Relaxed structures: AuAlV2O7

In AuAlV2O7, one V atom in 6 was replaced by Zr, Mo or W. All runs used one cell of 33 atoms, in which the atoms and the lattice relaxed.

AuAlV2O7 (C2), relaxed in PBEsol (Quantum ESPRESSO):
{"group": "C2", "cell": {"a": 7.086, "b": 7.909, "c": 4.919, "beta": 106.72}, "sites": [["Al", "2b", 0, 0.6659, 0.5], ["Au", "2b", 0, 0.2279, 0.5], ["O", "2a", 0, 0.0862, 0], ["O", "4c", 0.1164, 0.4969, 0.7727], ["O", "4c", 0.1543, 0.8318, 0.7453], ["O", "4c", 0.2042, 0.6625, 0.3117], ["V", "4c", 0.211, 0.0188, 0.9052]]}

Zr substituting for V in AuAlV2O7 (C2), 1 in 6, spin-polarized, relaxed in PBEsol (Quantum ESPRESSO):
33
Lattice="-5.8243 0.0333 -4.771 -4.8012 -4.0472 4.8527 -4.784 3.9317 4.7738" pbc="T T T"
O -5.749 -1.363 -1.282
O -9.314 2.585 -1.201
O -9.492 -0.05 -1.016
O -2.844 0.058 -0.931
Zr -5.172 0.223 -0.451
O -7.092 0.908 -0.053
V -8.526 0.149 0.441
V -1.665 0.176 0.375
O -8.111 -1.328 1.088
O -11.679 -0.009 1.133
O -4.932 2.314 1.071
O -4.708 -0.226 1.461
O -9.48 1.179 1.55
O -2.489 1.247 1.525
Au -11.266 -2.283 2.326
Au -3.651 -1.709 2.314
Al -7.744 -2.641 2.383
Al -11.139 1.234 2.48
Al -4.24 1.254 2.487
Au -7.741 1.622 2.537
O -9.399 -2.402 3.082
O -12.918 1.043 3.241
O -5.932 1.299 3.447
O -6.98 -1.327 3.679
O -10.691 -0.082 3.823
V -13.901 0.049 4.341
O -4.941 -3.299 4.499
V -6.778 0.117 4.494
O -8.374 0.665 5.243
V -9.992 -0.125 5.353
O -13.22 -0.056 5.867
O -6.13 2.66 5.903
O -10.872 0.768 6.486

Mo substituting for V in AuAlV2O7 (C2), 1 in 6, spin-polarized, relaxed in PBEsol (Quantum ESPRESSO):
33
Lattice="-5.7443 0.0062 -4.6588 -4.8621 -3.9645 4.8729 -4.8612 3.9488 4.8609" pbc="T T T"
O -5.629 -1.283 -1.148
O -2.526 0 -0.996
O -9.165 2.64 -1.041
O -9.489 -0.004 -0.878
Mo -5.395 0.248 -0.319
O -7.085 0.724 0.156
V -1.649 0.143 0.484
V -8.724 0.152 0.637
O -4.647 -0.082 1.275
O -8.456 -1.332 1.366
O -6.001 -2.734 1.609
O -2.514 1.282 1.553
O -9.585 1.301 1.712
Al -7.68 -2.63 2.511
Au -4.175 -2.251 2.475
Al -4.194 1.325 2.515
Au -11.284 -2.103 2.555
Al -11.29 1.314 2.586
Au -7.747 1.773 2.565
O -9.409 -2.539 3.399
O -5.9 1.318 3.409
O -12.956 1.291 3.557
O -6.889 -1.346 3.665
O -10.814 -0.004 3.892
V -6.755 0.132 4.443
V -13.847 0.146 4.614
O -4.891 -3.32 4.867
O -8.399 0.586 4.928
V -10.015 0.061 5.395
O -5.976 -0.029 5.967
O -9.859 -1.486 6.083
O -13.061 -0.024 6.124
O -6.336 2.613 6.113

W substituting for V in AuAlV2O7 (C2), 1 in 6, spin-polarized, relaxed in PBEsol (Quantum ESPRESSO):
33
Lattice="-5.7731 0.0386 -4.6471 -4.8873 -3.9734 4.8901 -4.8965 3.9184 4.8341" pbc="T T T"
O -5.715 -1.201 -1.116
O -9.271 2.672 -1.072
O -2.478 0 -1.005
O -9.558 0.025 -0.841
W -5.451 0.343 -0.285
O -7.166 0.793 0.148
O -10.671 -3.258 0.3
V -1.64 0.15 0.495
V -8.79 0.174 0.669
O -4.657 -0.134 1.266
O -8.471 -1.306 1.384
O -6.004 -2.776 1.625
O -2.535 1.258 1.564
O -9.652 1.318 1.734
Al -7.683 -2.639 2.52
Au -4.188 -2.298 2.486
Al -4.236 1.293 2.5
Au -11.357 -2.019 2.588
Al -11.374 1.338 2.593
Au -7.809 1.786 2.587
O -9.41 -2.562 3.41
O -5.945 1.297 3.383
O -13.036 1.294 3.562
O -6.891 -1.369 3.66
O -10.874 -0.007 3.851
V -6.793 0.115 4.435
V -13.939 0.153 4.62
O -8.453 0.512 4.91
V -10.075 -0.016 5.361
O -9.945 -1.637 5.982
O -6.015 -0.038 5.961
O -13.118 -0.045 6.11
O -6.371 2.586 6.093
